Relaxed structures: La2Ag3Zn

In La2Ag3Zn, every Zn atom was replaced by Al, Cu or Ga. Each began in the structure of La2Ag3Zn, and the atoms and the lattice relaxed within its symmetry.

La2Ag3Zn (Cm), relaxed in PBEsol:
{"group": "Cm", "cell": {"a": 10.757, "b": 4.719, "c": 7.163, "beta": 131.42}, "sites": [["Ag", "2a", 0.1213, 0.5, 0.8287], ["Ag", "2a", 0.1424, 0.5, 0.4344], ["Ag", "2a", 0.304, 0, 0.0029], ["La", "2a", 0.0045, 0, 0.0041], ["La", "2a", 0.4311, 0.5, 0.4253], ["Zn", "2a", 0.2988, 0, 0.5978]]}

La2Ag3Zn (Cm), relaxed in r2SCAN+SOC:
{"group": "Cm", "cell": {"a": 10.911, "b": 4.77, "c": 7.339, "beta": 131.75}, "sites": [["Ag", "2a", 0.1216, 0.5, 0.832], ["Ag", "2a", 0.143, 0.5, 0.4323], ["Ag", "2a", 0.3035, 0, 0.0046], ["La", "2a", 0.0017, 0, 0.0015], ["La", "2a", 0.4343, 0.5, 0.4291], ["Zn", "2a", 0.298, 0, 0.5937]]}

La2Ag3Zn (Cm), relaxed in HSE06:
{"group": "Cm", "cell": {"a": 10.97, "b": 4.813, "c": 7.394, "beta": 131.65}, "sites": [["Ag", "2a", 0.1227, 0.5, 0.8331], ["Ag", "2a", 0.1425, 0.5, 0.4317], ["Ag", "2a", 0.3035, 0, 0.0062], ["La", "2a", 0.0019, 0, 0.0017], ["La", "2a", 0.4337, 0.5, 0.4288], ["Zn", "2a", 0.2976, 0, 0.5918]]}

La2Ag3Al (Cm), relaxed in PBEsol:
{"group": "Cm", "cell": {"a": 10.696, "b": 4.699, "c": 7.291, "beta": 130.73}, "sites": [["Ag", "2a", 0.1189, 0.5, 0.8197], ["Ag", "2a", 0.1425, 0.5, 0.4366], ["Ag", "2a", 0.3067, 0, 0.9991], ["Al", "2a", 0.2973, 0, 0.6073], ["La", "2a", 0.0093, 0, 0.0098], ["La", "2a", 0.4272, 0.5, 0.4206]]}

La2Ag3Al (Cm), relaxed in r2SCAN+SOC:
{"group": "Cm", "cell": {"a": 10.857, "b": 4.733, "c": 7.517, "beta": 131.25}, "sites": [["Ag", "2a", 0.1191, 0.5, 0.8223], ["Ag", "2a", 0.1429, 0.5, 0.4368], ["Ag", "2a", 0.3066, 0, 0.996], ["Al", "2a", 0.2965, 0, 0.6054], ["La", "2a", 0.0082, 0, 0.009], ["La", "2a", 0.4286, 0.5, 0.4237]]}

La2Ag3Al (Cm), relaxed in HSE06:
{"group": "Cm", "cell": {"a": 10.874, "b": 4.767, "c": 7.543, "beta": 131.05}, "sites": [["Ag", "2a", 0.1197, 0.5, 0.8235], ["Ag", "2a", 0.1432, 0.5, 0.4376], ["Ag", "2a", 0.307, 0, 0.9962], ["Al", "2a", 0.2956, 0, 0.6033], ["La", "2a", 0.007, 0, 0.0073], ["La", "2a", 0.4295, 0.5, 0.4252]]}

La2Ag3Cu (Cm), relaxed in PBEsol:
{"group": "Cm", "cell": {"a": 10.6, "b": 4.681, "c": 7.189, "beta": 131.49}, "sites": [["Ag", "2a", 0.1967, 0.5, 0.388], ["Ag", "2a", 0.3561, 0, 0.1548], ["Ag", "2a", 0.3808, 0, 0.5888], ["Cu", "2a", 0.2007, 0.5, 0.9974], ["La", "2a", 0.0723, 0, 0.5684], ["La", "2a", 0.4913, 0.5, 0.9918]]}

La2Ag3Cu (Cm), relaxed in r2SCAN+SOC:
{"group": "Cm", "cell": {"a": 10.798, "b": 4.735, "c": 7.366, "beta": 132.13}, "sites": [["Ag", "2a", 0.197, 0.5, 0.3934], ["Ag", "2a", 0.3553, 0, 0.1499], ["Ag", "2a", 0.3802, 0, 0.5908], ["Cu", "2a", 0.202, 0.5, 0.995], ["La", "2a", 0.0681, 0, 0.5646], ["La", "2a", 0.4954, 0.5, 0.9955]]}

La2Ag3Cu (Cm), relaxed in HSE06:
{"group": "Cm", "cell": {"a": 10.815, "b": 4.797, "c": 7.396, "beta": 131.93}, "sites": [["Ag", "2a", 0.198, 0.5, 0.3948], ["Ag", "2a", 0.356, 0, 0.151], ["Ag", "2a", 0.379, 0, 0.5878], ["Cu", "2a", 0.2015, 0.5, 0.996], ["La", "2a", 0.069, 0, 0.5654], ["La", "2a", 0.4946, 0.5, 0.9941]]}

La2Ag3Ga (Cm), relaxed in PBEsol:
{"group": "Cm", "cell": {"a": 10.718, "b": 4.685, "c": 7.259, "beta": 131.09}, "sites": [["Ag", "2a", 0.121, 0.5, 0.8258], ["Ag", "2a", 0.1416, 0.5, 0.4346], ["Ag", "2a", 0.306, 0, 0.0012], ["Ga", "2a", 0.2967, 0, 0.6002], ["La", "2a", 0.0045, 0, 0.0038], ["La", "2a", 0.4322, 0.5, 0.4276]]}

La2Ag3Ga (Cm), relaxed in r2SCAN+SOC:
{"group": "Cm", "cell": {"a": 10.905, "b": 4.713, "c": 7.493, "beta": 131.65}, "sites": [["Ag", "2a", 0.1214, 0.5, 0.8294], ["Ag", "2a", 0.1421, 0.5, 0.4327], ["Ag", "2a", 0.3058, 0, 0.0011], ["Ga", "2a", 0.296, 0, 0.5974], ["La", "2a", 0.0021, 0, 0.0018], ["La", "2a", 0.4347, 0.5, 0.4308]]}

La2Ag3Ga (Cm), relaxed in HSE06:
{"group": "Cm", "cell": {"a": 10.936, "b": 4.747, "c": 7.512, "beta": 131.41}, "sites": [["Ag", "2a", 0.1215, 0.5, 0.8297], ["Ag", "2a", 0.1425, 0.5, 0.4335], ["Ag", "2a", 0.3063, 0, 0.0011], ["Ga", "2a", 0.2953, 0, 0.5967], ["La", "2a", 0.001, 0, 0.0005], ["La", "2a", 0.4354, 0.5, 0.4318]]}
